Relaxed structures: NiSi2

In NiSi2, one Ni atom in 8 was replaced by Mn, Co or Au. All runs used one cell of 24 atoms, in which the atoms and the lattice relaxed.

Mn substituting for Ni in NiSi2 (Fm-3m), 1 in 8, relaxed in LDA (GPAW):
{"group": "Fm-3m", "cell": {"a": 10.678}, "sites": [["Mn", "4a", 0, 0, 0], ["Ni", "4b", 0, 0, 0.5], ["Ni", "24d", 0, 0.25, 0.25], ["Si", "32f", 0.1229, 0.1229, 0.1229], ["Si", "32f", 0.1262, 0.1262, 0.3738]]}

Co substituting for Ni in NiSi2 (Fm-3m), 1 in 8, relaxed in LDA (GPAW):
{"group": "Fm-3m", "cell": {"a": 10.676}, "sites": [["Co", "4a", 0, 0, 0], ["Ni", "4b", 0, 0, 0.5], ["Ni", "24d", 0, 0.25, 0.25], ["Si", "32f", 0.1236, 0.1236, 0.1236], ["Si", "32f", 0.1255, 0.1255, 0.3745]]}

Au substituting for Ni in NiSi2 (Fm-3m), 1 in 8, relaxed in LDA (GPAW):
{"group": "Fm-3m", "cell": {"a": 10.886}, "sites": [["Au", "4a", 0, 0, 0], ["Ni", "4b", 0, 0, 0.5], ["Ni", "24d", 0, 0.25, 0.25], ["Si", "32f", 0.124, 0.124, 0.376], ["Si", "32f", 0.1324, 0.1324, 0.1324]]}
